Relaxed structures: LaFeSi2

Films of LaFeSi2 with (11-20) faces were cut to different thicknesses. Each has the bulk's composition, and bare surfaces. Indices refer to the conventional cell of the ordered crystal (R-3m). The in-plane lattice was held at the bulk's, and all atoms relaxed.

LaFeSi2 (R-3m), relaxed in PBEsol (Quantum ESPRESSO):
{"group": "R-3m", "cell": {"a": 3.912, "c": 15.971}, "sites": [["Fe", "3b", 0, 0, 0.5], ["La", "3a", 0, 0, 0], ["Si", "6c", 0, 0, 0.2027]]}

The (11-20) surface of LaFeSi2 (R-3m), 3.9 Å film, spin-polarized, relaxed in PBEsol (Quantum ESPRESSO):
8
Lattice="5.7831 0.0017 0 -2.6483 6.2371 0 0 0 14.9569" pbc="T T F"
Fe 2.892 0.001 6.468
Si 1.519 1.862 6.511
La -1.324 3.119 6.504
Si 1.616 4.377 6.511
Si 2.94 1.259 8.446
Si 0.195 4.98 8.446
La 0 0 8.453
Fe 1.567 3.119 8.489

The (11-20) surface of LaFeSi2 (R-3m), 5.9 Å film, relaxed in PBEsol (Quantum ESPRESSO) (doubtful):
12
Lattice="5.7831 0.0017 0 -2.6483 6.2371 0 0 0 16.9139" pbc="T T F"
Si 1.583 1.861 6.509
La -1.324 3.119 6.485
Si 1.552 4.378 6.509
Fe 2.892 0.001 6.579
La 0 0 8.457
Si 3.024 1.289 8.457
Fe 1.567 3.119 8.457
Si 0.111 4.95 8.457
Fe 2.892 0.001 10.335
Si 1.583 1.861 10.405
La -1.324 3.119 10.429
Si 1.552 4.378 10.405

The (11-20) surface of LaFeSi2 (R-3m), 7.8 Å film, spin-polarized, relaxed in PBEsol (Quantum ESPRESSO) (doubtful):
16
Lattice="5.7831 0.0017 0 -2.6483 6.2371 0 0 0 18.8708" pbc="T T F"
La -1.324 3.119 6.444
Fe 2.892 0.001 6.519
Si 1.565 1.885 6.5
Si 1.569 4.354 6.5
La 0 0 8.414
Si 3.006 1.296 8.453
Fe 1.567 3.119 8.493
Si 0.129 4.943 8.453
Fe 2.892 0.001 10.378
Si 1.453 1.824 10.417
Si 1.682 4.415 10.417
La -1.324 3.119 10.456
La 0 0 12.427
Si 2.893 1.235 12.37
Fe 1.567 3.119 12.352
Si 0.241 5.003 12.37
